HgGaBr (P3m1)

HgGaBr was modelled from HgGaCl (P3m1) by replacing Cl by Br.

How was it computed?
The geometry is from rev-vdW-DF2 (Quantum ESPRESSO, 50 Ry cutoff) under symmetry constraints. Single-point runs followed with the hybrid HSE06 (VASP) and TM (VASP). Values from r2SCAN+rVV10 (VASP) follow a separate relaxation.

Computing times, on virtual CPUs of a shared Intel Xeon server
Method | k-points | One run
rev-vdW-DF2 (Quantum ESPRESSO) | 10×10×7 | 2.8 min on 2 CPUs
TM (VASP) | 10×10×7 | not given
r2SCAN+rVV10 (VASP) | 10×10×7 | not given
HSE06 (VASP) | 5×5×4 | not given
HSE12 (VASP) | 5×5×4 | not given
One run is the wall time to compute the 3-atom cell from scratch, at fixed geometry with those k-points, plus any analysis of its bands, orbitals and charges, which differs between methods.

Spin-orbit coupling is left out of the properties listed below, though the crystal holds Hg. The formation energy's elemental references include the Br2 molecule. TM is Tao and Mo's meta-GGA, which comes from an expansion of the density matrix. TM typically makes a semiconductor's gap 1.0 eV too narrow.

Where are the atoms?
The crystal is trigonal, P3m1 (No. 156), with a = 4.396 Å, c = 5.389 Å. Its sites are Br 1c (2/3, 1/3, 0.571); Ga 1b (1/3, 2/3, 0.296); Hg 1a (0, 0, 0.998).

What does the calculation predict?
Band gap (eV): rev-vdW-DF2 gives 0.57, HSE06 gives 0.69, TM gives 0.41, r2SCAN+rVV10 gives 0.07
Formation energy (eV/atom): rev-vdW-DF2 gives −0.463, r2SCAN+rVV10 gives −0.389
Volume per atom (Å³): rev-vdW-DF2 gives 30.06, r2SCAN+rVV10 gives 28.52
Bulk modulus (GPa): r2SCAN+rVV10 gives 20
Shear modulus (GPa): r2SCAN+rVV10 gives 7
Debye temperature from elasticity (K): r2SCAN+rVV10 gives 109
Highest phonon at Γ (cm⁻¹): r2SCAN+rVV10 gives 114

In rev-vdW-DF2 the gap is indirect; the valence edge is mainly Ga s and Br p; the conduction edge is mainly Hg p and Ga p.

What is known of its stability?
At 0 K, rev-vdW-DF2 in the program VASP finds no imaginary vibration at the zone centre.